Relaxed structures: RuO2

In RuO2, one Ru atom in 8 was replaced by Gd or Er. All runs used one cell of 24 atoms, in which the atoms and the lattice relaxed.

RuO2 (Pa-3), relaxed in PBEsol:
{"group": "Pa-3", "cell": {"a": 4.817}, "sites": [["O", "8c", 0.149, 0.649, 0.851], ["Ru", "4a", 0, 0, 0]]}

Gd substituting for Ru in RuO2 (Pa-3), 1 in 8, spin-polarized, relaxed in PBEsol:
{"group": "R-3", "cell": {"a": 7.004, "c": 16.683}, "sites": [["Gd", "3a", 0, 0, 0], ["O", "6c", 0, 0, 0.1672], ["O", "6c", 0, 0, 0.3273], ["O", "18f", 0.023, 0.7597, 0.4413], ["O", "18f", 0.0332, 0.6249, 0.6037], ["Ru", "3b", 0, 0, 0.5], ["Ru", "9d", 0, 0.5, 0.5], ["Ru", "9e", 0, 0.5, 0]]}

Gd substituting for Ru in RuO2 (Pa-3), 1 in 8, spin-polarized, relaxed in r2SCAN (doubtful):
{"group": "R-3", "cell": {"a": 7.132, "c": 16.591}, "sites": [["Gd", "3a", 0, 0, 0], ["O", "6c", 0, 0, 0.1611], ["O", "6c", 0, 0, 0.331], ["O", "18f", 0.0259, 0.7585, 0.4419], ["O", "18f", 0.0301, 0.6215, 0.6048], ["Ru", "3b", 0, 0, 0.5], ["Ru", "9d", 0, 0.5, 0.5], ["Ru", "9e", 0, 0.5, 0]]}
